Relaxed structures: YNi4Cd

Biaxial strain was applied to YNi4Cd in the (001) plane. Positive strain is tensile. The atoms and the rest of the lattice relaxed, so that the only stress is the imposed one.

YNi4Cd (F-43m), relaxed in PBEsol (VASP):
{"group": "F-43m", "cell": {"a": 6.925}, "sites": [["Cd", "4d", 0.25, 0.25, 0.75], ["Ni", "16e", 0.124, 0.124, 0.376], ["Y", "4a", 0, 0, 0]]}

YNi4Cd (F-43m), -1% biaxial strain in the (001) plane, relaxed in r2SCAN (VASP):
{"group": "I-4m2", "cell": {"a": 4.88, "c": 7.037}, "sites": [["Cd", "2d", 0, 0.5, 0.75], ["Ni", "8i", 0, 0.2474, 0.3757], ["Y", "2a", 0, 0, 0]]}

YNi4Cd (F-43m), -1% biaxial strain in the (001) plane, relaxed in PBEsol (VASP):
{"group": "I-4m2", "cell": {"a": 4.847, "c": 6.993}, "sites": [["Cd", "2d", 0, 0.5, 0.75], ["Ni", "8i", 0, 0.2477, 0.3755], ["Y", "2a", 0, 0, 0]]}

YNi4Cd (F-43m), -0.5% biaxial strain in the (001) plane, relaxed in r2SCAN (VASP):
{"group": "I-4m2", "cell": {"a": 4.904, "c": 7.003}, "sites": [["Cd", "2d", 0, 0.5, 0.75], ["Ni", "8i", 0, 0.2476, 0.3759], ["Y", "2a", 0, 0, 0]]}

YNi4Cd (F-43m), -0.5% biaxial strain in the (001) plane, relaxed in PBEsol (VASP):
{"group": "I-4m2", "cell": {"a": 4.872, "c": 6.959}, "sites": [["Cd", "2d", 0, 0.5, 0.75], ["Ni", "8i", 0, 0.2479, 0.3758], ["Y", "2a", 0, 0, 0]]}

YNi4Cd (F-43m), +0.5% biaxial strain in the (001) plane, relaxed in r2SCAN (VASP):
{"group": "I-4m2", "cell": {"a": 4.954, "c": 6.935}, "sites": [["Cd", "2d", 0, 0.5, 0.75], ["Ni", "8i", 0, 0.248, 0.3764], ["Y", "2a", 0, 0, 0]]}

YNi4Cd (F-43m), +1% biaxial strain in the (001) plane, relaxed in r2SCAN (VASP):
{"group": "I-4m2", "cell": {"a": 4.978, "c": 6.902}, "sites": [["Cd", "2c", 0, 0.5, 0.25], ["Ni", "8i", 0, 0.2482, 0.6234], ["Y", "2a", 0, 0, 0]]}

YNi4Cd (F-43m), +1% biaxial strain in the (001) plane, relaxed in PBEsol (VASP):
{"group": "I-4m2", "cell": {"a": 4.945, "c": 6.859}, "sites": [["Cd", "2d", 0, 0.5, 0.75], ["Ni", "8i", 0, 0.2485, 0.3764], ["Y", "2a", 0, 0, 0]]}

YNi4Cd (F-43m), +1% biaxial strain in the (001) plane, other dimensions held, relaxed in r2SCAN (VASP):
{"group": "I-4m2", "cell": {"a": 4.978, "c": 6.971}, "sites": [["Cd", "2c", 0, 0.5, 0.25], ["Ni", "8i", 0, 0.2478, 0.6236], ["Y", "2a", 0, 0, 0]]}

YNi4Cd (F-43m), +1% biaxial strain in the (001) plane, other dimensions held, relaxed in PBEsol (VASP):
{"group": "I-4m2", "cell": {"a": 4.945, "c": 6.925}, "sites": [["Cd", "2d", 0, 0.5, 0.75], ["Ni", "8i", 0, 0.2483, 0.3762], ["Y", "2a", 0, 0, 0]]}
